Relaxed structures: LaPdNi3B

In LaPdNi3B, one Ni atom in 18 was replaced by Mn or Co. All runs used one cell of 36 atoms, in which the atoms and the lattice relaxed.

LaPdNi3B (started in P6/mmm), relaxed in HSE06:
{"group": "P-31m", "cell": {"a": 5.151, "c": 7.202}, "sites": [["B", "2d", "1/3", "2/3", 0.5], ["La", "1a", 0, 0, 0], ["La", "1b", 0, 0, 0.5], ["Ni", "6k", 0, 0.4999, 0.6896], ["Pd", "2c", "1/3", "2/3", 0]]}

Mn substituting for Ni in LaPdNi3B (P6/mmm), 1 in 18, spin-polarized, relaxed in r2SCAN:
36
Lattice="2.5919 -4.4879 -7.1767 -5.1813 0 -7.1758 2.5919 4.4879 -7.1767" pbc="T T T"
La -0.024 0 -17.874
Ni -1.3 -2.243 -16.563
Ni 2.597 0 -16.594
Ni -1.3 2.243 -16.563
Pd -0.003 -2.982 -14.38
Pd -0.003 2.982 -14.38
Pd -2.567 -1.501 -14.346
La 0.008 0 -14.332
La 5.118 0 -14.346
Pd -2.567 1.501 -14.346
Ni -1.31 -2.274 -12.13
Ni 1.312 -2.269 -12.133
Ni -2.592 0 -12.14
Ni 2.593 0 -12.15
Ni -1.31 2.274 -12.13
Ni 1.312 2.269 -12.133
B -2.595 -1.498 -10.774
B 2.594 -1.49 -10.772
La 0 0 -10.785
B -2.595 1.498 -10.774
B 2.594 1.49 -10.772
B 0.006 -2.955 -10.715
B 0.006 2.955 -10.715
Ni -1.296 -2.213 -9.385
Ni 1.307 -2.214 -9.374
Ni -2.594 0 -9.396
Ni 2.595 0 -9.382
Ni -1.296 2.213 -9.385
Ni 1.307 2.214 -9.374
Pd -0.019 -2.982 -7.182
La 0.056 0 -7.199
Pd -0.019 2.982 -7.182
Mn -2.591 0 -5.108
Ni 1.296 -2.251 -4.968
Ni 1.296 2.251 -4.968
La 0.032 0 -3.54

Mn substituting for Ni in LaPdNi3B (P6/mmm), 1 in 18, spin-polarized, relaxed in PBEsol:
36
Lattice="2.5625 -4.4406 -7.1261 -5.1286 0 -7.1274 2.5625 4.4406 -7.1261" pbc="T T T"
La -0.013 0 -17.758
Ni 2.562 0 -16.451
Ni -1.288 -2.22 -16.437
Ni -1.288 2.22 -16.437
Pd -2.554 -1.481 -14.252
Pd 2.551 -1.482 -14.258
Pd -2.554 1.481 -14.252
Pd 2.551 1.482 -14.258
La 0.001 0 -14.236
La 5.086 0 -14.232
Ni -1.298 -2.246 -12.074
Ni 1.296 -2.242 -12.075
Ni -2.567 0 -12.07
Ni 2.562 0 -12.076
Ni -1.298 2.246 -12.074
Ni 1.296 2.242 -12.075
B 0.002 -2.953 -10.673
B -2.565 -1.484 -10.7
B 2.559 -1.478 -10.697
La -0.002 0 -10.714
B -2.565 1.484 -10.7
B 2.559 1.478 -10.697
B 0.002 2.953 -10.673
Ni -1.281 -2.192 -9.303
Ni 1.28 -2.191 -9.296
Ni -2.568 0 -9.32
Ni 2.565 0 -9.308
Ni -1.281 2.192 -9.303
Ni 1.28 2.191 -9.296
Pd -2.57 -1.469 -7.139
La 0.03 0 -7.133
Pd -2.57 1.469 -7.139
Mn -2.566 0 -5.013
Ni 1.281 -2.225 -4.943
Ni 1.281 2.225 -4.943
La 0.01 0 -3.519

Co substituting for Ni in LaPdNi3B (P6/mmm), 1 in 18, relaxed in r2SCAN:
36
Lattice="2.5778 -4.4739 -7.1549 -5.1543 0 -7.1545 2.5778 4.4739 -7.1549" pbc="T T T"
La 0.005 0 -21.447
La 0.021 0 -17.885
Ni -1.287 -2.236 -16.515
Ni 2.578 0 -16.501
Ni -1.287 2.236 -16.515
Pd 2.58 -1.489 -14.309
La 0.002 0 -14.307
Pd 2.58 1.489 -14.309
Ni -1.291 -2.24 -12.116
Ni 1.292 -2.24 -12.114
Ni -2.573 0 -12.109
Ni 2.575 0 -12.11
Ni -1.291 2.24 -12.116
Ni 1.292 2.24 -12.114
B 0 -3.003 -10.74
B -2.574 -1.491 -10.737
B 2.576 -1.491 -10.737
La 0.002 0 -10.739
B -2.574 1.491 -10.737
B 2.576 1.491 -10.737
B 0 3.003 -10.74
Ni -1.284 -2.227 -9.354
Ni 1.285 -2.225 -9.354
Ni -2.579 0 -9.361
Ni 2.582 0 -9.36
Ni -1.284 2.227 -9.354
Ni 1.285 2.225 -9.354
Pd -2.579 -1.482 -7.156
Pd 2.577 -1.489 -7.158
Pd -2.579 1.482 -7.156
Pd 2.577 1.489 -7.158
La -0.004 0 -7.141
Ni 1.289 -2.237 -4.951
Ni 1.289 2.237 -4.951
Co -2.579 0 -4.921
La -0.021 0 -3.572

Co substituting for Ni in LaPdNi3B (P6/mmm), 1 in 18, relaxed in PBEsol:
36
Lattice="2.5556 -4.4359 -7.1163 -5.1106 0 -7.1161 2.5556 4.4359 -7.1163" pbc="T T T"
La 0.004 0 -21.335
La 0.021 0 -17.795
Ni -1.276 -2.217 -16.414
Ni 2.555 0 -16.399
Ni -1.276 2.217 -16.414
Pd 2.558 -1.477 -14.231
La 0.001 0 -14.231
Pd 2.558 1.477 -14.231
Ni -1.279 -2.219 -12.062
Ni 1.279 -2.219 -12.06
Ni -2.553 0 -12.056
Ni 2.554 0 -12.056
Ni -1.279 2.219 -12.062
Ni 1.279 2.219 -12.06
B -0.001 -2.976 -10.681
B -2.553 -1.478 -10.678
B 2.554 -1.479 -10.678
La 0.001 0 -10.68
B -2.553 1.478 -10.678
B 2.554 1.479 -10.678
B -0.001 2.976 -10.681
Ni -1.274 -2.21 -9.291
Ni 1.275 -2.208 -9.292
Ni -2.559 0 -9.298
Ni 2.561 0 -9.298
Ni -1.274 2.21 -9.291
Ni 1.275 2.208 -9.292
Pd -2.556 -1.47 -7.116
Pd 2.556 -1.477 -7.119
La -0.003 0 -7.105
Pd -2.556 1.47 -7.116
Pd 2.556 1.477 -7.119
Ni 1.278 -2.217 -4.936
Co -2.558 0 -4.909
Ni 1.278 2.217 -4.936
La -0.021 0 -3.558

Co substituting for Ni in LaPdNi3B (P6/mmm), 1 in 18, relaxed in HSE06:
36
Lattice="2.5719 -4.4641 -7.1935 -5.1419 0 -7.1928 2.5719 4.4641 -7.1935" pbc="T T T"
La 0.001 0 -21.555
La 0.023 0 -17.975
Ni -1.283 -2.229 -16.625
Ni 2.572 0 -16.613
Ni -1.283 2.229 -16.625
Pd -2.568 -1.487 -14.389
Pd 2.572 -1.487 -14.388
La 0.003 0 -14.382
Pd -2.568 1.487 -14.389
Pd 2.572 1.487 -14.388
Ni -1.288 -2.244 -12.163
Ni 1.29 -2.242 -12.159
Ni -2.562 0 -12.155
Ni 2.564 0 -12.158
Ni -1.288 2.244 -12.163
Ni 1.29 2.242 -12.159
B 0.001 -3.008 -10.798
B -2.566 -1.489 -10.798
B 2.568 -1.489 -10.796
La 0.002 0 -10.794
B -2.566 1.489 -10.798
B 2.568 1.489 -10.796
B 0.001 3.008 -10.798
Ni -1.281 -2.22 -9.425
Ni 1.283 -2.216 -9.424
Ni -2.574 0 -9.435
Ni 2.577 0 -9.429
Ni -1.281 2.22 -9.425
Ni 1.283 2.216 -9.424
Pd -2.571 -1.475 -7.197
La 0.001 0 -7.175
Pd -2.571 1.475 -7.197
Ni 1.285 -2.233 -4.959
Ni 1.285 2.233 -4.959
Co -2.573 0 -4.923
La -0.021 0 -3.58
